Relaxed structures: NbMoN2

A uniaxial stress strained NbMoN2 along [0001]. Positive strain is tensile. The atoms and the rest of the lattice relaxed, so that the only stress is the imposed one.

NbMoN2 (P-3m1), -1% uniaxial strain along [0001], relaxed in PBEsol (Quantum ESPRESSO):
{"group": "P-3m1", "cell": {"a": 2.872, "c": 5.659}, "sites": [["Mo", "1a", 0, 0, 0], ["N", "2d", "1/3", "2/3", 0.7553], ["Nb", "1b", 0, 0, 0.5]]}

NbMoN2 (P-3m1), -2% uniaxial strain along [0001], relaxed in PBEsol (Quantum ESPRESSO):
{"group": "P-3m1", "cell": {"a": 2.88, "c": 5.602}, "sites": [["Mo", "1a", 0, 0, 0], ["N", "2d", "1/3", "2/3", 0.7551], ["Nb", "1b", 0, 0, 0.5]]}

NbMoN2 (P-3m1), -3% uniaxial strain along [0001], relaxed in PBEsol (Quantum ESPRESSO):
{"group": "P-3m1", "cell": {"a": 2.888, "c": 5.545}, "sites": [["Mo", "1a", 0, 0, 0], ["N", "2d", "1/3", "2/3", 0.7549], ["Nb", "1b", 0, 0, 0.5]]}

NbMoN2 (P-3m1), -3% uniaxial strain along [0001], other dimensions held, relaxed in PBEsol (Quantum ESPRESSO):
{"group": "P-3m1", "cell": {"a": 2.865, "c": 5.545}, "sites": [["Mo", "1a", 0, 0, 0], ["N", "2d", "1/3", "2/3", 0.7551], ["Nb", "1b", 0, 0, 0.5]]}
